Crystal record: Ta6GaPt (Pm-3)

This crystal was built from Nb3Al (Pm-3n) by replacing 50% of the Al by Ga in an ordered pattern, then replacing Al by Pt, then replacing Nb by Ta.

How was it computed?
The geometry is from r2SCAN (VASP, 450 eV cutoff) under symmetry constraints. Values from the machine-learned potential PET-OMAD-S follow a separate relaxation.

Computing times, on virtual CPUs of a shared Intel Xeon server
Method | k-points | One run
r2SCAN (VASP) | 7×7×7 | not given
r2SCAN (GPAW) | 7×7×7 | 2.1 min on 4 CPUs
MS2 (GPAW) | 7×7×7 | 3.2 min on 2 CPUs
PET-OMAD-S | n/a | under 1 s on 1 CPU
One run is the wall time to compute the 8-atom cell from scratch, at fixed geometry with those k-points, plus any analysis of its bands, orbitals and charges, which differs between methods.

The density of states is a broadened average over interpolated bands, and can be 20% or more from the value at the Fermi level itself.

Where are the atoms?
The crystal is cubic (Pm-3). Its primitive cell in fractional coordinates:
a, b, c = 5.169, 5.169, 5.169 Å; α, β, γ = 90°, 90°, 90°
Ga 0 0 0
Pt 0.5 0.5 0.5
Ta 0 0.2515 0.5
Ta 0 0.7485 0.5
Ta 0.5 0 0.2515
Ta 0.5 0 0.7485
Ta 0.2515 0.5 0
Ta 0.7485 0.5 0

What does the calculation predict?
Property | r2SCAN | PET-OMAD-S
Formation energy (eV/atom) | −0.295 | −0.297
Volume per atom (Å³) | 17.27 | 16.84
Bulk modulus (GPa) | n/a | 199
Density of states within 0.4 eV of E_F (states/eV per atom) | 1.02 | n/a

It has no band gap in r2SCAN, and the states at the Fermi level are mainly Ta d.

What is known of its stability?
At 0 K, PET-OMAD-S finds no imaginary vibration in a supercell of 64 atoms.